Crystal record: RbPbSbBr2Cl4 (C2)

RbPbSbBr2Cl4 was derived from RbPbSbCl6 (P312) by replacing 33.3% of the Cl by Br in an ordered pattern.

Method
The geometry is from HSE06 (our DFT code, 420 eV cutoff) under symmetry constraints. Values from r2SCAN (our DFT code) and the machine-learned potential PET-MAD-S 1.6 follow a separate relaxation.

Computing times, on virtual CPUs of a shared AMD EPYC server
Method | k-points | One run
HSE06 (our DFT code) | 4×4×4 | 2.3 min on 2 CPUs
r2SCAN (our DFT code) | 4×4×4 | 77 s on 1 CPU
revTPSS (VASP) | 4×4×4 | not given
DD-r2SCANH (VASP) | 2×2×2 | not given
PET-MAD-S 1.6 | n/a | under 1 s on 1 CPU
One run is the wall time to compute the 9-atom cell from scratch, at fixed geometry with those k-points, plus any analysis of its bands, orbitals and charges, which differs between methods. One run of DD-r2SCANH (VASP) leaves out the run for its permittivity.

Spin-orbit coupling is left out of the properties listed below, though the crystal holds Pb and Sb. The formation energy's elemental references include the Br2 molecule.

Structure
The crystal is monoclinic (C2). Its primitive cell in POSCAR format:
RbPbSbBr2Cl4
1.0
7.3401 -0.0764 0.0886
-3.7362 6.4713 -0.1773
0.0862 -0.1493 7.3023
Cl Br Rb Sb Pb
4 2 1 1 1
Direct
0.3763 0.0081 0.2929
0.9694 0.3376 0.2958
0.9694 0.6318 0.7042
0.3763 0.3682 0.7071
0.637 0.6015 0.2576
0.637 0.0355 0.7424
0.0414 0.0207 0
0.6619 0.331 0.5
0.3315 0.6658 0.5

Stability
At 0 K, HSE06 finds it unstable, with imaginary vibration at the zone centre (down to 41i cm⁻¹).

Properties
Property | Method and value
Band gap (eV) | HSE06 gives 3.62, r2SCAN gives 3.21
Formation energy (eV/atom) | HSE06 gives −1.230, r2SCAN gives −1.350, PET-MAD-S 1.6 gives −1.362
Volume per atom (Å³) | HSE06 gives 38.29, r2SCAN gives 37.24, PET-MAD-S 1.6 gives 37.22
Harmonic-mean electron mass (m_e) | r2SCAN gives 0.781

In HSE06 the gap is direct. The hybrid DD-r2SCANH in the program VASP disagrees on the band gap, giving 4.88 eV.